Relaxed structures: Ba2LaRuO6

In Ba2LaRuO6, one La atom in 4 was replaced by Ca or Hf. All runs used one cell of 40 atoms, in which the atoms and the lattice relaxed.

Ba2LaRuO6 (R-3), spin-polarized, relaxed in PBE (VASP):
{"group": "R-3", "cell": {"a": 6.127, "c": 14.806}, "sites": [["Ba", "6c", 0, 0, 0.2519], ["La", "3a", 0, 0, 0], ["O", "18f", 0.032, 0.558, 0.2435], ["Ru", "3b", 0, 0, 0.5]]}

Ca substituting for La in Ba2LaRuO6 (R-3), 1 in 4, spin-polarized, relaxed in PBE (VASP):
{"group": "R-3", "cell": {"a": 12.169, "c": 14.776}, "sites": [["Ba", "6c", 0, 0, 0.2447], ["Ba", "18f", 0.013, 0.5066, 0.7468], ["Ca", "3a", 0, 0, 0], ["La", "9e", 0, 0.5, 0], ["O", "18f", 0.0097, 0.272, 0.762], ["O", "18f", 0.0198, 0.7771, 0.7518], ["O", "18f", 0.0472, 0.8995, 0.4241], ["O", "18f", 0.0818, 0.1807, 0.9106], ["Ru", "3b", 0, 0, 0.5], ["Ru", "9d", 0, 0.5, 0.5]]}

Hf substituting for La in Ba2LaRuO6 (R-3), 1 in 4, spin-polarized, relaxed in PBE (VASP):
{"group": "R-3", "cell": {"a": 12.089, "c": 14.71}, "sites": [["Ba", "6c", 0, 0, 0.2497], ["Ba", "18f", 0.0068, 0.5034, 0.7489], ["Hf", "3a", 0, 0, 0], ["La", "9e", 0, 0.5, 0], ["O", "18f", 0.0098, 0.2695, 0.7629], ["O", "18f", 0.021, 0.7749, 0.7516], ["O", "18f", 0.0519, 0.9013, 0.4233], ["O", "18f", 0.0786, 0.1673, 0.9165], ["Ru", "3b", 0, 0, 0.5], ["Ru", "9d", 0, 0.5, 0.5]]}
